Computed properties of Hf2ZrN2 (R-3m)

The starting structure is that of Hf3N2 (R-3m), with 1/3 of the Hf replaced by Zr in one ordered arrangement.

VASP relaxed the cell in PBE, with PBE PAW potentials (N, Zr_sv, Hf_pv), a 520 eV cutoff, Gaussian smearing of 0.1 eV. A copy was also relaxed with the machine-learned potential PET-OMAD-S.

Computing times, on virtual CPUs of a shared server
Method | k-points | One run
PBE (VASP) | 12×12×12 | 3.4 min on 1 CPU
PET-OMAD-S | n/a | under 1 s on 1 CPU
One run is the wall time to compute the 5-atom cell from scratch, at fixed geometry with those k-points, plus any analysis of its bands, orbitals and charges, which differs between methods.

The density of states is a broadened average over interpolated bands, and can be 20% or more from the value at the Fermi level itself.

data_Hf2ZrN2
_symmetry_space_group_name_H-M 'R-3m'
_symmetry_Int_Tables_number 166
_cell_length_a 3.24
_cell_length_b 3.24
_cell_length_c 23.397
_cell_angle_alpha 90
_cell_angle_beta 90
_cell_angle_gamma 120
loop_
_atom_site_label
_atom_site_fract_x
_atom_site_fract_y
_atom_site_fract_z
N1 0 0 0.3911
Zr1 0 0 0
Hf1 0 0 0.2215

At 0 K, PET-OMAD-S finds no imaginary vibration in a supercell of 80 atoms.

Property | Method and value
Formation energy (eV/atom) | PBE gives −1.474, PET-OMAD-S gives −1.637
Volume per atom (Å³) | PBE gives 14.18, PET-OMAD-S gives 13.79
Bulk modulus (GPa) | PET-OMAD-S gives 194
Density of states at E_F (states/eV per atom) | PBE gives 0.37

It has no band gap in PBE.